Relaxed structures: FePt

Hydrostatic pressure was applied to FePt. The atoms and the lattice relaxed at each pressure.

FePt (P4/mmm), spin-polarized, relaxed in PBEsol (VASP):
{"group": "P4/mmm", "cell": {"a": 2.683, "c": 3.72}, "sites": [["Fe", "1a", 0, 0, 0], ["Pt", "1d", 0.5, 0.5, 0.5]]}

FePt (P4/mmm), spin-polarized, relaxed in WC (GPAW):
{"group": "P4/mmm", "cell": {"a": 2.694, "c": 3.739}, "sites": [["Fe", "1a", 0, 0, 0], ["Pt", "1d", 0.5, 0.5, 0.5]]}

FePt (P4/mmm), spin-polarized, relaxed in OFR2 (VASP):
{"group": "P4/mmm", "cell": {"a": 2.694, "c": 3.732}, "sites": [["Fe", "1a", 0, 0, 0], ["Pt", "1d", 0.5, 0.5, 0.5]]}

FePt (P4/mmm), at 2 GPa, spin-polarized, relaxed in PBEsol (VASP):
{"group": "P4/mmm", "cell": {"a": 2.676, "c": 3.71}, "sites": [["Fe", "1a", 0, 0, 0], ["Pt", "1d", 0.5, 0.5, 0.5]]}

FePt (P4/mmm), at 2 GPa, spin-polarized, relaxed in WC (GPAW):
{"group": "P4/mmm", "cell": {"a": 2.687, "c": 3.728}, "sites": [["Fe", "1a", 0, 0, 0], ["Pt", "1d", 0.5, 0.5, 0.5]]}

FePt (P4/mmm), at 2 GPa, spin-polarized, relaxed in OFR2 (VASP):
{"group": "P4/mmm", "cell": {"a": 2.685, "c": 3.722}, "sites": [["Fe", "1a", 0, 0, 0], ["Pt", "1d", 0.5, 0.5, 0.5]]}

FePt (P4/mmm), at 4 GPa, spin-polarized, relaxed in PBEsol (VASP) (doubtful):
{"group": "P4/mmm", "cell": {"a": 2.669, "c": 3.699}, "sites": [["Fe", "1a", 0, 0, 0], ["Pt", "1d", 0.5, 0.5, 0.5]]}

FePt (P4/mmm), at 4 GPa, spin-polarized, relaxed in WC (GPAW):
{"group": "P4/mmm", "cell": {"a": 2.68, "c": 3.717}, "sites": [["Fe", "1a", 0, 0, 0], ["Pt", "1d", 0.5, 0.5, 0.5]]}

FePt (P4/mmm), at 4 GPa, spin-polarized, relaxed in OFR2 (VASP):
{"group": "P4/mmm", "cell": {"a": 2.678, "c": 3.712}, "sites": [["Fe", "1a", 0, 0, 0], ["Pt", "1d", 0.5, 0.5, 0.5]]}

FePt (P4/mmm), at 8 GPa, spin-polarized, relaxed in PBEsol (VASP) (doubtful):
{"group": "P4/mmm", "cell": {"a": 2.656, "c": 3.679}, "sites": [["Fe", "1a", 0, 0, 0], ["Pt", "1d", 0.5, 0.5, 0.5]]}

FePt (P4/mmm), at 8 GPa, spin-polarized, relaxed in WC (GPAW) (doubtful):
{"group": "P4/mmm", "cell": {"a": 2.666, "c": 3.697}, "sites": [["Fe", "1a", 0, 0, 0], ["Pt", "1d", 0.5, 0.5, 0.5]]}

FePt (P4/mmm), at 8 GPa, spin-polarized, relaxed in OFR2 (VASP):
{"group": "P4/mmm", "cell": {"a": 2.664, "c": 3.692}, "sites": [["Fe", "1a", 0, 0, 0], ["Pt", "1d", 0.5, 0.5, 0.5]]}
